Co4Ni3Ru (P2/m)

This crystal was built from Co4Ni3Ag (P2/m; itself made from Ni by substitution) by replacing Ag by Ru.

Method
VASP relaxed the cell in PBEsol, with PBE PAW potentials (Co, Ni, Ru_pv), a 500 eV cutoff, Gaussian smearing of 0.1 eV. A copy was also relaxed with the machine-learned potential MACE-MPA-0.

Computing times, on virtual CPUs of a shared AMD EPYC server
Method | k-points | One run
PBEsol (VASP) | 8×14×5 | not given
MACE-MPA-0 | n/a | under 1 s on 1 CPU
PBEsol+DMFT (w2dynamics) | 14×8×4 | 20 min on 16 CPUs
One run is the wall time to compute the 8-atom cell from scratch, at fixed geometry with those k-points, plus any analysis of its bands, orbitals and charges, which differs between methods. DMFT's k-points and times are for primitive cells, which can have fewer atoms, and one run covers its bands and all the iterations of its loop.

The density of states is a broadened average over interpolated bands, and can be 20% or more from the value at the Fermi level itself. The spins were started parallel, and another order may lie lower.

Structure
data_Co4Ni3Ru
_symmetry_space_group_name_H-M 'P2/m'
_symmetry_Int_Tables_number 10
_cell_length_a 4.343
_cell_length_b 2.466
_cell_length_c 8.206
_cell_angle_alpha 90
_cell_angle_beta 99.25
_cell_angle_gamma 90
loop_
_atom_site_label
_atom_site_fract_x
_atom_site_fract_y
_atom_site_fract_z
Co1 0.2424 0.5 0.753
Co2 0 0.5 0
Co3 0 0 0.5
Ni1 0.2491 0 0.2434
Ni2 0.5 0 0
Ru1 0.5 0.5 0.5

Stability
At 0 K, MACE-MPA-0 finds no imaginary vibration in a supercell of 64 atoms. In PBEsol it is unstable against its elements.

Properties
Property | PBEsol | MACE-MPA-0
Formation energy (eV/atom) | 0.082 | 0.088
Spin moment per atom (μB) | 1.07 | n/a
Volume per atom (Å³) | 10.84 | 11.45
Bulk modulus (GPa) | n/a | 222
Density of states at E_F (states/eV per atom) | 1.29 | n/a

It has no band gap in PBEsol, and the states at the Fermi level are mainly Co d and Ni d. Dynamical mean-field theory (PBEsol+DMFT in w2dynamics; U = 7.3 eV and J = 0.88 eV on Co d; U = 8.5 eV and J = 0.93 eV on Ni d; U = 4.7 eV and J = 0.62 eV on Ru d) describes the paramagnet at 600 K. Such results depend on U and J. The paramagnet is a metal whose quasiparticles are damped, so its mass enhancement is rough. It has a mass enhancement of 2.3 and unscreened d moments of up to 1.1 μB.